Relaxed structures: Cu2InAlO4

In Cu2InAlO4, every Al atom was replaced by Sc or Ga. Each began in the structure of Cu2InAlO4, and the atoms and the lattice relaxed within its symmetry.

Cu2InAlO4 (P2/m), relaxed in PBE (CP2K):
{"group": "P2/m", "cell": {"a": 5.5, "b": 3.113, "c": 6.062, "beta": 108.16}, "sites": [["Al", "1g", 0.5, 0, 0.5], ["Cu", "1a", 0, 0, 0], ["Cu", "1e", 0.5, 0.5, 0], ["In", "1f", 0, 0.5, 0.5], ["O", "2m", 0.1445, 0, 0.323], ["O", "2n", 0.4201, 0.5, 0.6747]]}

Cu2InScO4 (P2/m), relaxed in PBE (CP2K):
{"group": "P2/m", "cell": {"a": 5.764, "b": 3.311, "c": 6.096, "beta": 108.0}, "sites": [["Cu", "1a", 0, 0, 0], ["Cu", "1e", 0.5, 0.5, 0], ["In", "1f", 0, 0.5, 0.5], ["O", "2m", 0.1163, 0, 0.3192], ["O", "2n", 0.4032, 0.5, 0.6794], ["Sc", "1g", 0.5, 0, 0.5]]}

Cu2InScO4 (P2/m), held on the lattice of Cu2InAlO4, relaxed in PBE (CP2K):
{"group": "P2/m", "cell": {"a": 5.5, "b": 3.113, "c": 6.061, "beta": 108.15}, "sites": [["Cu", "1a", 0, 0, 0], ["Cu", "1e", 0.5, 0.5, 0], ["In", "1f", 0, 0.5, 0.5], ["O", "2m", 0.1134, 0, 0.3133], ["O", "2n", 0.4072, 0.5, 0.6848], ["Sc", "1g", 0.5, 0, 0.5]]}
